Crystal record: In2Ga2AsBi3 (Pmm2)

This crystal was modelled from In2Ga2AsSb3 (Pmm2; itself made from InGaSb2 by substitution) by replacing Sb by Bi.

Method
We optimised the atoms and lattice with plane-wave r2SCAN, keeping the symmetry. For comparison we relaxed it with PBEsol.

Computing times, on virtual CPUs of a shared Intel Xeon server
Method | k-points | One run
r2SCAN | 9×9×3 | 2.9 min on 1 CPU
PBEsol | 9×9×3 | 1.8 min on 1 CPU
r2SCAN+D4+SOC | 9×9×3 | 4.9 min on 2 CPUs
HSE06 | 9×9×3 | 2.6 min on 8 CPUs
One run is the wall time to compute the 8-atom cell from scratch, at fixed geometry with those k-points, plus any analysis of its bands, orbitals and charges, which differs between methods.

For the thermal conductivity, force constants were fitted to randomly displaced supercells, with k-meshes of their own, for the phonons' Boltzmann equation with three-phonon, four-phonon and isotope scattering. The crystal is perfect, ordered and at its 0 K volume, and conduction and scattering by electrons are left out. With r2SCAN or PBEsol, half of about 90 measured crystals came within a fifth and nine in ten within a factor of 2, not counting the softest and most anharmonic, for which no value is given. Where a gap was too narrow for Born charges, long-range dipole forces are left out, which in tests changed a value by up to about 10%. A random alloy can conduct several times less than an ordered one, and tens of times less if its masses differ widely. A learned potential lacks long-range dipole forces, and is typically 10 to 25% from DFT.

Structure
data_In2Ga2AsBi3
_symmetry_space_group_name_H-M 'Pmm2'
_symmetry_Int_Tables_number 25
_cell_length_a 4.493
_cell_length_b 4.515
_cell_length_c 12.864
_cell_angle_alpha 90
_cell_angle_beta 90
_cell_angle_gamma 90
loop_
_atom_site_label
_atom_site_fract_x
_atom_site_fract_y
_atom_site_fract_z
Ga1 0 0 0.0064
Ga2 0 0 0.483
As1 0.5 0 0.3831
In1 0.5 0.5 0.7438
In2 0.5 0.5 0.2685
Bi1 0.5 0 0.8832
Bi2 0 0.5 0.6042
Bi3 0 0.5 0.1279

Properties
Property | Method and value
Formation energy (eV/atom) | r2SCAN gives −0.093, PBEsol gives 0.022
Volume per atom (Å³) | r2SCAN gives 32.63, PBEsol gives 32.23
Mean lattice thermal conductivity at 300 K (W/(m K)) | r2SCAN gives 4.2, PBEsol gives 2.7
Bulk modulus (GPa) | PBEsol gives 43

It has no band gap in r2SCAN.

Stability
At 0 K, r2SCAN finds no imaginary vibration at the zone centre.